Crystal record: MoCu2 (P6/mmm)

This crystal was built from TiCu2 (P6/mmm) by replacing Ti by Mo.

r2SCAN: meta-GGA DFT (our DFT code), gave the structure
PBEsol: plane-wave DFT (our DFT code), relaxed for itself

Computing times, on virtual CPUs of a shared AMD EPYC server
Method | k-points | One run
r2SCAN (our DFT code) | 10×10×14 | 22 s on 1 CPU
PBEsol (our DFT code) | 10×10×14 | 23 s on 1 CPU
rSCAN (GPAW) | 10×10×14 | not given
HSE06 (our DFT code) | 8×8×11 | 29 s on 2 CPUs
RPA@r2SCAN (VASP) | n/a | not given
One run is the wall time to compute the 3-atom cell from scratch, at fixed geometry with those k-points, plus any analysis of its bands, orbitals and charges, which differs between methods. The RPA's time for a cell covers about twenty starts of its program, on the primitive cell and several k-meshes, which count as one run.

The plasma energy is the unscreened one, from the bands' slopes on the Fermi surface, which was sampled on a fine grid of its own, and not on the k-mesh. It is not the plasmon's energy, which is shifted by transitions between bands. Among metals that have been measured, Drude fits to optical data mostly come within 10% of such values for simple and noble metals. They are up to about 40% lower for transition metals and their compounds, and lower still for strongly correlated ones. The mean over directions is a root mean square, and can be far from the value in any one direction: here the values in the basal plane and along c differ by a factor of up to 1.6. The resistivity is only the part that phonons cause in a perfect, ordered crystal, by the Boltzmann equation with harmonic phonons and no thermal expansion. In tests, half of 74 compounds measured 1.1 to 2 times r2SCAN's value, or 1.2 to 2.1 times PBEsol's, in part from their defects. A quarter measured more, carbides often several times as much, and a few about a third less than was computed. The mean over directions is the inverse of the mean conductivity, and is near a polycrystal's value.

Hexagonal, P6/mmm (No. 191), with a = 4.211 Å, c = 2.494 Å
Mo 1a (0, 0, 0)
Cu 2d (1/3, 2/3, 1/2)

At 0 K, r2SCAN finds an imaginary vibration in a supercell of 288 atoms, which may only come from too few k-points, though PBEsol finds no imaginary vibration in a supercell of 240 atoms. In r2SCAN it is unstable against its elements. The RPA's numerical error is about 5 meV per atom in a crystal with a clear gap and 15 in one without, or at times three times that, so it doesn't resolve smaller differences. In RPA@r2SCAN (VASP), at the r2SCAN geometry, this crystal's formation energy from the elements is 0.272 eV/atom.

Method | Formation energy (eV/atom) | Volume per atom (Å³) | Resistivity from phonons at 300 K (mean over directions), in μΩ cm | Drude plasma energy (mean over directions), in eV
r2SCAN | 0.271 | 12.77 | n/a | 5.50
PBEsol | 0.236 | 12.59 | 23.5 | 5.36

It has no band gap in r2SCAN, and the states at the Fermi level are mainly Mo d. It has none in HSE06 either. The force field EAM disagrees on the volume per atom, giving 13.90 Å³. The hybrid HSE06 in our DFT code disagrees on the formation energy, giving 0.403 eV/atom.